Relaxed structures: Ta3Cu2

One point defect at a time was put into Ta3Cu2: Cu vacancy; Ta vacancy (14-fold site); Ta vacancy (9-fold site). The perfect cell has 25 atoms. Its lattice was held, and the atoms relaxed.

A neutral Cu vacancy in Ta3Cu2 (I4/mmm), 25-atom cell, relaxed in r2SCAN:
{"group": "I4", "cell": {"a": 7.287, "c": 14.655}, "sites": [["Cu", "2a", 0, 0, 0.4083], ["Cu", "8c", 0.1007, 0.6998, 0.9076], ["Cu", "8c", 0.1012, 0.6977, 0.4924], ["Ta", "2a", 0, 0, 0.2026], ["Ta", "2a", 0, 0, 0.5912], ["Ta", "2a", 0, 0, 0.8104], ["Ta", "8c", 0.0982, 0.6998, 0.6993], ["Ta", "8c", 0.0985, 0.7096, 0.0891], ["Ta", "8c", 0.1014, 0.6988, 0.3103]]}

A neutral Cu vacancy in Ta3Cu2 (I4/mmm), 25-atom cell, relaxed in PBEsol:
{"group": "I4", "cell": {"a": 7.261, "c": 14.517}, "sites": [["Cu", "2a", 0, 0, 0.4083], ["Cu", "8c", 0.1005, 0.7008, 0.9077], ["Cu", "8c", 0.1006, 0.6976, 0.4925], ["Ta", "2a", 0, 0, 0.2025], ["Ta", "2a", 0, 0, 0.5915], ["Ta", "2a", 0, 0, 0.8103], ["Ta", "8c", 0.0982, 0.6998, 0.6993], ["Ta", "8c", 0.0985, 0.7094, 0.0896], ["Ta", "8c", 0.1013, 0.6987, 0.3097]]}

A neutral Ta vacancy (14-fold site) in Ta3Cu2 (I4/mmm), 25-atom cell, relaxed in r2SCAN:
{"group": "I4/m", "cell": {"a": 7.287, "c": 14.655}, "sites": [["Cu", "4e", 0, 0, 0.2097], ["Cu", "16i", 0.0976, 0.6966, 0.2928], ["Ta", "4e", 0, 0, 0.3913], ["Ta", "8h", 0.0969, 0.6992, 0.5], ["Ta", "16i", 0.0971, 0.7127, 0.1055]]}

A neutral Ta vacancy (14-fold site) in Ta3Cu2 (I4/mmm), 25-atom cell, relaxed in PBEsol:
{"group": "I4/m", "cell": {"a": 7.261, "c": 14.517}, "sites": [["Cu", "4e", 0, 0, 0.2097], ["Cu", "16i", 0.0975, 0.6967, 0.2928], ["Ta", "4e", 0, 0, 0.3918], ["Ta", "8h", 0.0972, 0.6992, 0.5], ["Ta", "16i", 0.097, 0.7121, 0.1052]]}

A neutral Ta vacancy (9-fold site) in Ta3Cu2 (I4/mmm), 25-atom cell, relaxed in r2SCAN (doubtful: the result may have an error that comes from the set-up or the analysis):
{"group": "I4", "cell": {"a": 7.287, "c": 14.655}, "sites": [["Cu", "2a", 0, 0, 0.4086], ["Cu", "2a", 0, 0, 0.9974], ["Cu", "8c", 0.0956, 0.7281, 0.9039], ["Cu", "8c", 0.1019, 0.6883, 0.4917], ["Ta", "2a", 0, 0, 0.1998], ["Ta", "2a", 0, 0, 0.5826], ["Ta", "8c", 0.0881, 0.6973, 0.311], ["Ta", "8c", 0.0978, 0.7075, 0.7024], ["Ta", "8c", 0.1054, 0.7009, 0.0917]]}

A neutral Ta vacancy (9-fold site) in Ta3Cu2 (I4/mmm), 25-atom cell, relaxed in PBEsol (doubtful: the result may have an error that comes from the set-up or the analysis):
{"group": "I4", "cell": {"a": 7.261, "c": 14.517}, "sites": [["Cu", "2a", 0, 0, 0.4084], ["Cu", "2a", 0, 0, 0.9973], ["Cu", "8c", 0.0953, 0.7279, 0.9037], ["Cu", "8c", 0.1015, 0.6892, 0.4917], ["Ta", "2a", 0, 0, 0.1998], ["Ta", "2a", 0, 0, 0.5835], ["Ta", "8c", 0.0886, 0.6973, 0.3105], ["Ta", "8c", 0.0982, 0.7067, 0.7023], ["Ta", "8c", 0.1051, 0.7004, 0.0922]]}
